Relaxed structures: ErVO4

Films of ErVO4 with (001) faces were cut to different thicknesses. Each has the bulk's composition, and bare surfaces. The in-plane lattice was held at the bulk's, and all atoms relaxed.

ErVO4 (I41/a), spin-polarized, relaxed in PBEsol:
{"group": "I4_1/a", "origin": 2, "cell": {"a": 4.993, "c": 11.022}, "sites": [["Er", "4b", 0, 0.25, 0.625], ["O", "16f", 0.1476, 0.4959, 0.7928], ["V", "4a", 0, 0.25, 0.125]]}

The (001) surface of ErVO4 (I41/a), 5.5 Å film, spin-polarized, relaxed in PBEsol:
12
Lattice="4.9926 0 0 0 4.9926 0 0 0 17.5685" pbc="T T F"
O 0.855 1.356 6.519
O 4.138 3.636 6.519
V 0 2.496 7.415
Er 2.496 0 7.512
O 3.704 1.639 8.283
O 1.289 3.354 8.283
O 1.289 0.857 9.286
O 3.704 4.135 9.286
Er 2.496 2.496 10.056
V 0 0 10.153
O 4.138 1.14 11.05
O 0.855 3.853 11.05

The (001) surface of ErVO4 (I41/a), 5.5 Å film, spin-polarized, relaxed in r2SCAN:
12
Lattice="5.0092 0 0 0 5.0092 0 0 0 17.5685" pbc="T T F"
O 0.859 1.359 6.509
O 4.15 3.65 6.509
V 0 2.505 7.397
Er 2.505 0 7.506
O 3.722 1.652 8.267
O 1.287 3.357 8.267
O 1.287 0.852 9.302
O 3.722 4.157 9.302
Er 2.505 2.505 10.063
V 0 0 10.172
O 4.15 1.146 11.06
O 0.859 3.864 11.06

The (001) surface of ErVO4 (I41/a), 8.3 Å film, spin-polarized, relaxed in PBEsol:
18
Lattice="4.9926 0 0 0 4.9926 0 0 0 20.3244" pbc="T T F"
O 0.856 1.349 6.524
O 4.136 3.644 6.524
V 0 2.496 7.421
Er 2.496 0 7.5
O 3.701 1.664 8.299
O 1.292 3.329 8.299
O 1.251 0.788 9.271
O 3.741 4.205 9.271
V 0 0 10.162
Er 2.496 2.496 10.162
O 4.205 1.251 11.054
O 0.788 3.741 11.054
O 1.664 1.292 12.025
O 3.329 3.701 12.025
Er 0 2.496 12.824
V 2.496 0 12.903
O 3.644 0.856 13.8
O 1.349 4.136 13.8

The (001) surface of ErVO4 (I41/a), 8.3 Å film, spin-polarized, relaxed in r2SCAN:
18
Lattice="5.0092 0 0 0 5.0092 0 0 0 20.3244" pbc="T T F"
O 0.858 1.346 6.5
O 4.152 3.663 6.5
V 0 2.505 7.384
Er 2.505 0 7.476
O 3.722 1.677 8.266
O 1.288 3.332 8.266
O 1.265 0.774 9.28
O 3.744 4.235 9.28
V 0 0 10.162
Er 2.505 2.505 10.162
O 4.235 1.265 11.044
O 0.774 3.744 11.044
O 1.677 1.288 12.059
O 3.332 3.722 12.059
Er 0 2.505 12.848
V 2.505 0 12.94
O 3.663 0.858 13.824
O 1.346 4.152 13.824
